Relaxed structures: Ta3W3N4

The amount of O in Ta3W3N4 was varied, by putting it in place of one N atom (site 4 of 4) in cells of 20 and 10 atoms. In each cell the atoms and the lattice relaxed.

Ta3W3N4 (P4mm), relaxed in SCAN (VASP):
{"group": "P4mm", "cell": {"a": 3.013, "c": 12.63}, "sites": [["N", "1a", 0, 0, 0.1761], ["N", "1a", 0, 0, 0.8259], ["N", "1b", 0.5, 0.5, 0.32], ["N", "1b", 0.5, 0.5, 0.6772], ["Ta", "1a", 0, 0, 0.355], ["Ta", "1a", 0, 0, 0.6446], ["Ta", "1b", 0.5, 0.5, 0.854], ["W", "1a", 0, 0, 0.0036], ["W", "1b", 0.5, 0.5, 0.144], ["W", "1b", 0.5, 0.5, 0.4997]]}

O substituting for N (site 4 of 4) in Ta3W3N4 (P4mm), 12.5% O, relaxed in r2SCAN (VASP):
20
Lattice="0 0 -4.2906 -4.2906 0 0 2.1453 12.7258 2.1453" pbc="T T T"
W -2.145 0.051 -2.145
W 0 1.851 -2.145
N -2.145 2.237 -2.145
N 0 4.077 -2.145
Ta -2.145 4.5 -2.145
W 0 6.351 -2.145
Ta -2.145 8.191 -2.145
N 0 8.599 -2.145
N -2.145 10.484 -2.145
Ta 0 10.845 -2.145
W 0 0.051 0
W -2.145 1.855 0
N 0 2.237 0
N -2.145 4.092 0
Ta 0 4.5 0
W -2.145 6.338 0
Ta 0 8.191 0
O -2.145 8.663 0
N 0 10.484 0
Ta -2.145 10.934 0

O substituting for N (site 4 of 4) in Ta3W3N4 (P4mm), 12.5% O, relaxed in PBEsol (VASP):
20
Lattice="0 0 -4.2767 -4.2767 0 0 2.1383 12.6009 2.1383" pbc="T T T"
W -2.138 0.047 -2.138
W 0 1.847 -2.138
N -2.138 2.207 -2.138
N 0 4.047 -2.138
Ta -2.138 4.435 -2.138
W 0 6.289 -2.138
Ta -2.138 8.135 -2.138
N 0 8.501 -2.138
N -2.138 10.391 -2.138
Ta 0 10.722 -2.138
W 0 0.047 0
W -2.138 1.852 0
N 0 2.207 0
N -2.138 4.063 0
Ta 0 4.435 0
W -2.138 6.275 0
Ta 0 8.135 0
O -2.138 8.569 0
N 0 10.391 0
Ta -2.138 10.814 0

O substituting for N (site 4 of 4) in Ta3W3N4 (P4mm), 25% O, relaxed in r2SCAN (VASP):
10
Lattice="2.1483 0 2.1483 2.1483 0 -2.1483 0 12.7377 0" pbc="T T T"
W 0 0.067 0
W 2.148 1.861 0
N 0 2.229 0
N 2.148 4.095 0
Ta 0 4.484 0
W 2.148 6.327 0
Ta 0 8.168 0
O 2.148 8.678 0
N 0 10.471 0
Ta 2.148 10.94 0

O substituting for N (site 4 of 4) in Ta3W3N4 (P4mm), 25% O, relaxed in PBEsol (VASP):
10
Lattice="2.143 0 2.143 2.143 0 -2.143 0 12.5846 0" pbc="T T T"
W 0 0.06 0
W 2.143 1.857 0
N 0 2.196 0
N 2.143 4.059 0
Ta 0 4.418 0
W 2.143 6.257 0
Ta 0 8.087 0
O 2.143 8.55 0
N 0 10.353 0
Ta 2.143 10.793 0

O substituting for N (site 4 of 4) in Ta3W3N4 (P4mm), 25% O, relaxed in SCAN (VASP):
10
Lattice="2.1376 0 2.1376 2.1376 0 -2.1376 0 12.6113 0" pbc="T T T"
W 0 0.064 0
W 2.138 1.826 0
N 0 2.211 0
N 2.138 4.051 0
Ta 0 4.453 0
W 2.138 6.275 0
Ta 0 8.076 0
O 2.138 8.583 0
N 0 10.368 0
Ta 2.138 10.843 0
